Relaxed structures: Ag2Se

Films of Ag2Se were cut with (001), (010), (100) or (110) faces. Each has the bulk's composition, and bare surfaces. The in-plane lattice was held at the bulk's, and all atoms relaxed.

Ag2Se (Pnma), relaxed in PBEsol:
{"group": "Pnma", "cell": {"a": 6.998, "b": 4.819, "c": 6.909}, "sites": [["Ag", "4c", 0.0868, 0.25, 0.2014], ["Ag", "4c", 0.1005, 0.75, 0.4307], ["Se", "4c", 0.2089, 0.75, 0.0381]]}

The (001) surface of Ag2Se (Pnma), 13.8 Å film, relaxed in PBEsol:
24
Lattice="6.9983 0 0 0 4.8188 0 0 0 26.1491" pbc="T T F"
Se 1.73 3.614 7.259
Se 5.443 1.205 7.69
Ag 4.234 3.614 7.772
Ag 1.115 1.205 7.97
Ag 6.67 3.614 9.008
Ag 3.576 1.205 9.38
Ag 2.29 3.614 9.931
Ag 6.215 1.205 10.405
Se 1.704 1.205 11.273
Se 4.636 3.614 11.479
Ag 0.236 3.614 11.958
Ag 4.142 1.205 12.468
Ag 0.643 1.205 13.681
Ag 3.735 3.614 14.191
Se 1.137 3.614 14.67
Se 5.203 1.205 14.876
Ag 2.716 1.205 15.744
Ag 5.789 3.614 16.218
Ag 0.077 1.205 16.769
Ag 3.171 3.614 17.142
Ag 4.614 1.205 18.179
Ag 0.735 3.614 18.377
Se 1.943 1.205 18.459
Se 5.229 3.614 18.89

The (100) surface of Ag2Se (Pnma), 10.5 Å film, relaxed in PBEsol:
18
Lattice="4.8188 0 0 0 6.9092 0 0 0 22.2838" pbc="T T F"
Se 1.205 3.969 6.565
Ag 3.614 3.968 7.611
Se 3.614 0.515 7.687
Ag 1.205 1.907 8.028
Ag 1.205 6.031 8.027
Ag 3.614 2.066 9.716
Ag 3.614 5.872 9.716
Ag 1.205 3.969 9.997
Se 1.205 0.515 10.864
Se 3.614 3.97 11.42
Ag 3.614 0.515 12.287
Ag 1.205 2.418 12.567
Ag 1.205 5.521 12.568
Ag 3.614 2.577 14.257
Ag 3.614 5.362 14.256
Se 1.205 3.969 14.597
Ag 1.205 0.514 14.673
Se 3.614 0.514 15.719

The (100) surface of Ag2Se (Pnma), 10.5 Å film, relaxed in r2SCAN:
18
Lattice="4.891 0 0 0 6.9888 0 0 0 22.2838" pbc="T T F"
Se 1.223 4.015 6.388
Ag 3.668 4.015 7.311
Se 3.668 0.52 7.573
Ag 1.223 1.936 7.882
Ag 1.223 6.094 7.883
Ag 3.668 2.13 9.544
Ag 3.668 5.9 9.544
Ag 1.223 4.014 9.986
Se 1.223 0.52 11.026
Se 3.668 4.015 11.258
Ag 3.668 0.52 12.298
Ag 1.223 2.405 12.74
Ag 1.223 5.624 12.74
Ag 3.668 2.599 14.401
Ag 3.668 5.431 14.401
Se 1.223 4.015 14.711
Ag 1.223 0.521 14.973
Se 3.668 0.521 15.896
